Relaxed structures: Te

In pure Te, one Te atom in 27 was replaced by Se, Br or Bi. All runs used one cell of 27 atoms, in which the atoms and the lattice relaxed.

Se substituting for Te in Te (P3221), 1 in 27, relaxed in PBEsol (VASP):
27
Lattice="6.4568 -3.7436 5.9275 0.0137 -7.4636 -5.9275 6.4544 3.7265 -5.9364" pbc="T T T"
Se 5.967 -2.872 -9.887
Te 7.676 -3.734 -7.982
Te 5.853 -4.802 -5.957
Te 7.989 -1.08 -5.951
Te 10.141 -4.808 -5.934
Te 5.845 2.681 -5.865
Te 3.7 -6.381 -3.964
Te 8.005 -6.393 -3.954
Te 1.53 -2.661 -3.956
Te 5.84 -2.664 -3.97
Te 10.151 -2.68 -3.96
Te 8.004 1.039 -3.96
Te 3.671 1.074 -3.947
Te 5.528 -7.456 -1.974
Te 9.841 -7.471 -1.97
Te 3.387 -3.727 -1.982
Te 7.687 -3.727 -1.984
Te 11.999 -3.735 -1.985
Te 5.536 -0.004 -1.979
Te 9.847 -0.007 -1.968
Te 8.001 -8.533 -0.013
Te 5.836 -4.796 0.002
Te 10.145 -4.79 -0.009
Te 3.687 -1.071 -0.003
Te 7.986 -1.072 -0.001
Te 5.839 -2.664 1.988
Te 7.684 -3.744 3.974

Br substituting for Te in Te (P3221), 1 in 27, relaxed in PBEsol (VASP):
27
Lattice="6.4675 -3.6745 6.0158 -0.0515 -7.4383 -6.0158 6.4437 3.7203 -5.9571" pbc="T T T"
Br 5.834 -2.732 -9.974
Te 7.838 -3.774 -7.78
Te 10.053 -4.707 -6.067
Te 5.847 -4.767 -5.922
Te 3.602 -1.068 -5.893
Te 7.981 -1.039 -5.921
Te 3.62 -6.327 -4.037
Te 7.941 -6.33 -3.968
Te 1.504 -2.637 -4.007
Te 10.11 -2.611 -3.958
Te 7.943 1.144 -3.958
Te 5.824 -2.613 -3.941
Te 3.662 1.106 -3.939
Te 5.532 -7.362 -2.082
Te 3.363 -3.695 -1.977
Te 7.682 -3.681 -1.962
Te 5.533 0.02 -1.962
Te 9.814 0.019 -1.995
Te 9.785 -7.388 -1.94
Te 11.954 -3.61 -1.85
Te 12.254 -1.224 -0.137
Te 7.966 -8.438 -0.019
Te 5.807 -4.764 0.003
Te 3.676 -1.052 0.003
Te 7.979 -1.03 0.018
Te 5.812 -2.621 1.982
Te 7.665 -3.717 3.962

Bi substituting for Te in Te (P3221), 1 in 27, relaxed in PBEsol (VASP) (doubtful):
27
Lattice="6.5498 -3.6944 5.9733 -0.0755 -7.5195 -5.9733 6.4538 3.7261 -5.8381" pbc="T T T"
Bi 5.703 -2.58 -9.835
Te 7.675 -3.759 -7.881
Te 5.79 -4.841 -5.896
Te 3.628 -1.148 -5.887
Te 1.397 -4.907 -5.791
Te 10.152 -4.817 -5.826
Te 7.973 -1.112 -5.835
Te 5.814 2.643 -5.816
Te 3.657 -6.428 -3.936
Te 8.02 -6.416 -3.939
Te 1.488 -2.711 -3.921
Te 5.848 -2.692 -3.922
Te 10.171 -2.668 -3.862
Te 3.681 1.061 -3.923
Te 8.003 1.087 -3.862
Te 9.968 -7.435 -2.068
Te 5.597 -7.487 -1.972
Te 3.399 -3.746 -1.945
Te 7.727 -3.729 -1.933
Te 12.042 -3.726 -1.898
Te 5.562 0.011 -1.938
Te 9.923 0.014 -1.889
Te 5.858 -4.808 0.047
Te 3.701 -1.064 0.052
Te 8.036 -1.069 0.059
Te 5.9 -2.662 2.037
Te 7.789 -3.686 4.01
